Relaxed structures: SrPtAl2

One point defect at a time was put into SrPtAl2: Pt-on-Al antisite; Sr vacancy; B interstitial. The perfect cell has 32 atoms. Its lattice was held, and the atoms relaxed.

SrPtAl2 (R-3m), relaxed in r2SCAN:
{"group": "R-3m", "cell": {"a": 4.324, "c": 17.068}, "sites": [["Al", "6c", 0, 0, 0.1972], ["Pt", "3b", 0, 0, 0.5], ["Sr", "3a", 0, 0, 0]]}

SrPtAl2 (R-3m), relaxed in PBEsol:
{"group": "R-3m", "cell": {"a": 4.307, "c": 16.775}, "sites": [["Al", "6c", 0, 0, 0.199], ["Pt", "3b", 0, 0, 0.5], ["Sr", "3a", 0, 0, 0]]}

SrPtAl2 (R-3m), relaxed in r2SCAN+rVV10:
{"group": "R-3m", "cell": {"a": 4.315, "c": 16.944}, "sites": [["Al", "6c", 0, 0, 0.1977], ["Pt", "3b", 0, 0, 0.5], ["Sr", "3a", 0, 0, 0]]}

A neutral Pt-on-Al antisite in SrPtAl2 (R-3m), 32-atom cell, relaxed in r2SCAN:
{"group": "R3m", "cell": {"a": 8.648, "c": 34.135}, "sites": [["Al", "3a", 0, 0, 0.1025], ["Al", "3a", 0, 0, 0.5952], ["Al", "3a", 0, 0, 0.9005], ["Al", "9b", 0.001, 0.5005, 0.9015], ["Al", "9b", 0.0013, 0.5007, 0.5983], ["Al", "9b", 0.0122, 0.5061, 0.0936], ["Al", "9b", 0.1682, 0.3365, 0.7362], ["Pt", "3a", 0, 0, 0.2483], ["Pt", "3a", 0, 0, 0.3989], ["Pt", "3a", 0, 0, 0.7425], ["Pt", "9b", 0.0003, 0.5002, 0.2474], ["Pt", "9b", 0.0161, 0.5081, 0.7622], ["Sr", "3a", 0, 0, 0.4953], ["Sr", "3a", 0, 0, 0.9999], ["Sr", "9b", 0.0032, 0.5016, 0.4994], ["Sr", "9b", 0.0102, 0.5051, 0.0004]]}

A neutral Pt-on-Al antisite in SrPtAl2 (R-3m), 32-atom cell, relaxed in PBEsol:
{"group": "R3m", "cell": {"a": 8.615, "c": 33.55}, "sites": [["Al", "3a", 0, 0, 0.0967], ["Al", "3a", 0, 0, 0.3998], ["Al", "3a", 0, 0, 0.6043], ["Al", "9b", 0.001, 0.5005, 0.4004], ["Al", "9b", 0.0016, 0.5008, 0.099], ["Al", "9b", 0.0102, 0.5051, 0.5945], ["Al", "9b", 0.169, 0.3381, 0.2347], ["Pt", "3a", 0, 0, 0.2427], ["Pt", "3a", 0, 0, 0.7492], ["Pt", "3a", 0, 0, 0.8994], ["Pt", "9b", 0.0003, 0.5001, 0.7472], ["Pt", "9b", 0.0156, 0.5078, 0.2618], ["Sr", "3a", 0, 0, 0.4998], ["Sr", "3a", 0, 0, 0.9958], ["Sr", "9b", 0.0056, 0.5028, 0.9994], ["Sr", "9b", 0.0112, 0.5056, 0.5003]]}

A neutral Pt-on-Al antisite in SrPtAl2 (R-3m), 32-atom cell, relaxed in r2SCAN+rVV10:
{"group": "R3m", "cell": {"a": 8.629, "c": 33.887}, "sites": [["Al", "3a", 0, 0, 0.0957], ["Al", "3a", 0, 0, 0.4004], ["Al", "3a", 0, 0, 0.6028], ["Al", "9b", 0.0008, 0.5004, 0.4011], ["Al", "9b", 0.0012, 0.5006, 0.0985], ["Al", "9b", 0.0114, 0.5057, 0.594], ["Al", "9b", 0.1682, 0.3365, 0.2357], ["Pt", "3a", 0, 0, 0.2432], ["Pt", "3a", 0, 0, 0.7482], ["Pt", "3a", 0, 0, 0.899], ["Pt", "9b", 0.0004, 0.5002, 0.7474], ["Pt", "9b", 0.0159, 0.508, 0.2619], ["Sr", "3a", 0, 0, 0.4999], ["Sr", "3a", 0, 0, 0.9955], ["Sr", "9b", 0.0042, 0.5021, 0.9994], ["Sr", "9b", 0.0108, 0.5054, 0.5004]]}

A neutral Sr vacancy in SrPtAl2 (R-3m), 32-atom cell, relaxed in r2SCAN:
{"group": "R-3m", "cell": {"a": 8.648, "c": 34.135}, "sites": [["Al", "6c", 0, 0, 0.0932], ["Al", "6c", 0, 0, 0.4008], ["Al", "18h", 0.0012, 0.5006, 0.9016], ["Al", "18h", 0.0031, 0.5016, 0.5973], ["Pt", "6c", 0, 0, 0.2565], ["Pt", "18h", 0.0002, 0.5001, 0.7543], ["Sr", "3b", 0, 0, 0.5], ["Sr", "9d", 0, 0.5, 0.5], ["Sr", "9e", 0, 0.5, 0]]}

A neutral Sr vacancy in SrPtAl2 (R-3m), 32-atom cell, relaxed in PBEsol:
{"group": "R-3m", "cell": {"a": 8.615, "c": 33.55}, "sites": [["Al", "6c", 0, 0, 0.0953], ["Al", "6c", 0, 0, 0.4008], ["Al", "18h", 0.0034, 0.5017, 0.9009], ["Al", "18h", 0.0054, 0.5027, 0.5989], ["Pt", "6c", 0, 0, 0.258], ["Pt", "18h", 0.0003, 0.5001, 0.2461], ["Sr", "3b", 0, 0, 0.5], ["Sr", "9d", 0, 0.5, 0.5], ["Sr", "9e", 0, 0.5, 0]]}

A neutral Sr vacancy in SrPtAl2 (R-3m), 32-atom cell, relaxed in r2SCAN+rVV10:
{"group": "R-3m", "cell": {"a": 8.629, "c": 33.887}, "sites": [["Al", "6c", 0, 0, 0.0935], ["Al", "6c", 0, 0, 0.4009], ["Al", "18h", 0.002, 0.501, 0.9014], ["Al", "18h", 0.0039, 0.5019, 0.5979], ["Pt", "6c", 0, 0, 0.2569], ["Pt", "18h", 0, 0.5, 0.2459], ["Sr", "3b", 0, 0, 0.5], ["Sr", "9d", 0, 0.5, 0.5], ["Sr", "9e", 0, 0.5, 0]]}

A neutral B interstitial in SrPtAl2 (R-3m), 32-atom cell, relaxed in r2SCAN:
{"group": "R3m", "cell": {"a": 8.648, "c": 34.135}, "sites": [["Al", "3a", 0, 0, 0.1012], ["Al", "3a", 0, 0, 0.4019], ["Al", "3a", 0, 0, 0.5989], ["Al", "3a", 0, 0, 0.9057], ["Al", "9b", 0, 0.5, 0.0989], ["Al", "9b", 0.1675, 0.3351, 0.7374], ["Al", "9b", 0.1702, 0.3405, 0.2333], ["Al", "9b", 0.1805, 0.3611, 0.9357], ["B", "3a", 0, 0, 0.2927], ["Pt", "3a", 0, 0, 0.2264], ["Pt", "3a", 0, 0, 0.7515], ["Pt", "9b", 0.0004, 0.5002, 0.2557], ["Pt", "9b", 0.167, 0.3339, 0.0847], ["Sr", "3a", 0, 0, 0], ["Sr", "3a", 0, 0, 0.4987], ["Sr", "9b", 0.0077, 0.5039, 0.5024], ["Sr", "9b", 0.1677, 0.3354, 0.3348]]}

A neutral B interstitial in SrPtAl2 (R-3m), 32-atom cell, relaxed in PBEsol:
{"group": "R3m", "cell": {"a": 8.615, "c": 33.55}, "sites": [["Al", "3a", 0, 0, 0.1007], ["Al", "3a", 0, 0, 0.4049], ["Al", "3a", 0, 0, 0.6032], ["Al", "3a", 0, 0, 0.8999], ["Al", "9b", 0.0005, 0.5002, 0.5998], ["Al", "9b", 0.1677, 0.3355, 0.2365], ["Al", "9b", 0.1707, 0.3414, 0.7324], ["Al", "9b", 0.1804, 0.3607, 0.4364], ["B", "3a", 0, 0, 0.7927], ["Pt", "3a", 0, 0, 0.2518], ["Pt", "3a", 0, 0, 0.7259], ["Pt", "9b", 0.1667, 0.3333, 0.0888], ["Pt", "9b", 0.1669, 0.3339, 0.5847], ["Sr", "3a", 0, 0, 0.5005], ["Sr", "3a", 0, 0, 0.9983], ["Sr", "9b", 0.0096, 0.5048, 0.0022], ["Sr", "9b", 0.1681, 0.3363, 0.8351]]}

A neutral B interstitial in SrPtAl2 (R-3m), 32-atom cell, relaxed in r2SCAN+rVV10:
{"group": "R3m", "cell": {"a": 8.629, "c": 33.887}, "sites": [["Al", "3a", 0, 0, 0.0992], ["Al", "3a", 0, 0, 0.4056], ["Al", "3a", 0, 0, 0.6019], ["Al", "3a", 0, 0, 0.9012], ["Al", "9b", 0.0003, 0.5001, 0.5991], ["Al", "9b", 0.1676, 0.3352, 0.2371], ["Al", "9b", 0.1702, 0.3405, 0.7331], ["Al", "9b", 0.1805, 0.361, 0.4359], ["B", "3a", 0, 0, 0.793], ["Pt", "3a", 0, 0, 0.2517], ["Pt", "3a", 0, 0, 0.7261], ["Pt", "9b", 0.0003, 0.5002, 0.7555], ["Pt", "9b", 0.167, 0.3339, 0.5847], ["Sr", "3a", 0, 0, 0.5003], ["Sr", "3a", 0, 0, 0.9986], ["Sr", "9b", 0.0088, 0.5044, 0.0024], ["Sr", "9b", 0.1684, 0.3367, 0.8349]]}
